Relaxed structures: PtAg3

In PtAg3, one Ag atom in 24 was replaced by Ni, Sb or Bi. All runs used one cell of 32 atoms, in which the atoms and the lattice relaxed.

Ni substituting for Ag in PtAg3 (Pm-3m), 1 in 24, spin-polarized, relaxed in r2SCAN:
{"group": "P4/mmm", "cell": {"a": 8.037, "c": 8.152}, "sites": [["Ag", "1b", 0, 0, 0.5], ["Ag", "1c", 0.5, 0.5, 0], ["Ag", "1d", 0.5, 0.5, 0.5], ["Ag", "2e", 0, 0.5, 0.5], ["Ag", "2f", 0, 0.5, 0], ["Ag", "8s", 0, 0.2469, 0.2495], ["Ag", "8t", 0.2496, 0.5, 0.2475], ["Ni", "1a", 0, 0, 0], ["Pt", "4j", 0.2412, 0.2412, 0], ["Pt", "4k", 0.2506, 0.2506, 0.5]]}

Ni substituting for Ag in PtAg3 (Pm-3m), 1 in 24, spin-polarized, relaxed in PBEsol:
{"group": "P4/mmm", "cell": {"a": 7.956, "c": 8.054}, "sites": [["Ag", "1b", 0, 0, 0.5], ["Ag", "1c", 0.5, 0.5, 0], ["Ag", "1d", 0.5, 0.5, 0.5], ["Ag", "2e", 0, 0.5, 0.5], ["Ag", "2f", 0, 0.5, 0], ["Ag", "8s", 0, 0.2466, 0.249], ["Ag", "8t", 0.2495, 0.5, 0.2476], ["Ni", "1a", 0, 0, 0], ["Pt", "4j", 0.2421, 0.2421, 0], ["Pt", "4k", 0.2505, 0.2505, 0.5]]}

Ni substituting for Ag in PtAg3 (Pm-3m), 1 in 24, spin-polarized, relaxed in HSE06:
{"group": "P4/mmm", "cell": {"a": 8.096, "c": 8.154}, "sites": [["Ag", "1b", 0, 0, 0.5], ["Ag", "1c", 0.5, 0.5, 0], ["Ag", "1d", 0.5, 0.5, 0.5], ["Ag", "2e", 0, 0.5, 0.5], ["Ag", "2f", 0, 0.5, 0], ["Ag", "8s", 0, 0.2471, 0.2483], ["Ag", "8t", 0.2494, 0.5, 0.2488], ["Ni", "1a", 0, 0, 0], ["Pt", "4j", 0.2445, 0.2445, 0], ["Pt", "4k", 0.2499, 0.2499, 0.5]]}

Sb substituting for Ag in PtAg3 (Pm-3m), 1 in 24, relaxed in r2SCAN:
{"group": "P4/mmm", "cell": {"a": 8.028, "c": 8.32}, "sites": [["Ag", "1b", 0, 0, 0.5], ["Ag", "1c", 0.5, 0.5, 0], ["Ag", "1d", 0.5, 0.5, 0.5], ["Ag", "2e", 0, 0.5, 0.5], ["Ag", "2f", 0, 0.5, 0], ["Ag", "8s", 0, 0.2542, 0.2602], ["Ag", "8t", 0.2516, 0.5, 0.2465], ["Pt", "4j", 0.24, 0.24, 0], ["Pt", "4k", 0.2535, 0.2535, 0.5], ["Sb", "1a", 0, 0, 0]]}

Sb substituting for Ag in PtAg3 (Pm-3m), 1 in 24, relaxed in PBEsol:
{"group": "P4/mmm", "cell": {"a": 7.959, "c": 8.202}, "sites": [["Ag", "1b", 0, 0, 0.5], ["Ag", "1c", 0.5, 0.5, 0], ["Ag", "1d", 0.5, 0.5, 0.5], ["Ag", "2e", 0, 0.5, 0.5], ["Ag", "2f", 0, 0.5, 0], ["Ag", "8s", 0, 0.2538, 0.259], ["Ag", "8t", 0.2515, 0.5, 0.2473], ["Pt", "4j", 0.2419, 0.2419, 0], ["Pt", "4k", 0.2531, 0.2531, 0.5], ["Sb", "1a", 0, 0, 0]]}

Sb substituting for Ag in PtAg3 (Pm-3m), 1 in 24, relaxed in HSE06:
{"group": "P4/mmm", "cell": {"a": 8.043, "c": 8.384}, "sites": [["Ag", "1b", 0, 0, 0.5], ["Ag", "1c", 0.5, 0.5, 0], ["Ag", "1d", 0.5, 0.5, 0.5], ["Ag", "2e", 0, 0.5, 0.5], ["Ag", "2f", 0, 0.5, 0], ["Ag", "8s", 0, 0.2536, 0.2605], ["Ag", "8t", 0.2515, 0.5, 0.246], ["Pt", "4j", 0.237, 0.237, 0], ["Pt", "4k", 0.2534, 0.2534, 0.5], ["Sb", "1a", 0, 0, 0]]}

Bi substituting for Ag in PtAg3 (Pm-3m), 1 in 24, relaxed in r2SCAN:
{"group": "P4/mmm", "cell": {"a": 8.082, "c": 8.269}, "sites": [["Ag", "1b", 0, 0, 0.5], ["Ag", "1c", 0.5, 0.5, 0], ["Ag", "1d", 0.5, 0.5, 0.5], ["Ag", "2e", 0, 0.5, 0.5], ["Ag", "2f", 0, 0.5, 0], ["Ag", "8s", 0, 0.2562, 0.2605], ["Ag", "8t", 0.2518, 0.5, 0.2483], ["Bi", "1a", 0, 0, 0], ["Pt", "4j", 0.2472, 0.2472, 0], ["Pt", "4k", 0.2533, 0.2533, 0.5]]}

Bi substituting for Ag in PtAg3 (Pm-3m), 1 in 24, relaxed in PBEsol:
{"group": "P4/mmm", "cell": {"a": 8.005, "c": 8.167}, "sites": [["Ag", "1b", 0, 0, 0.5], ["Ag", "1c", 0.5, 0.5, 0], ["Ag", "1d", 0.5, 0.5, 0.5], ["Ag", "2e", 0, 0.5, 0.5], ["Ag", "2f", 0, 0.5, 0], ["Ag", "8s", 0, 0.2559, 0.2596], ["Ag", "8t", 0.2517, 0.5, 0.2488], ["Bi", "1a", 0, 0, 0], ["Pt", "4j", 0.2482, 0.2482, 0], ["Pt", "4k", 0.2529, 0.2529, 0.5]]}

Bi substituting for Ag in PtAg3 (Pm-3m), 1 in 24, relaxed in HSE06:
{"group": "P4/mmm", "cell": {"a": 8.098, "c": 8.325}, "sites": [["Ag", "1b", 0, 0, 0.5], ["Ag", "1c", 0.5, 0.5, 0], ["Ag", "1d", 0.5, 0.5, 0.5], ["Ag", "2e", 0, 0.5, 0.5], ["Ag", "2f", 0, 0.5, 0], ["Ag", "8s", 0, 0.2555, 0.2607], ["Ag", "8t", 0.2518, 0.5, 0.2478], ["Bi", "1a", 0, 0, 0], ["Pt", "4j", 0.2449, 0.2449, 0], ["Pt", "4k", 0.2533, 0.2533, 0.5]]}
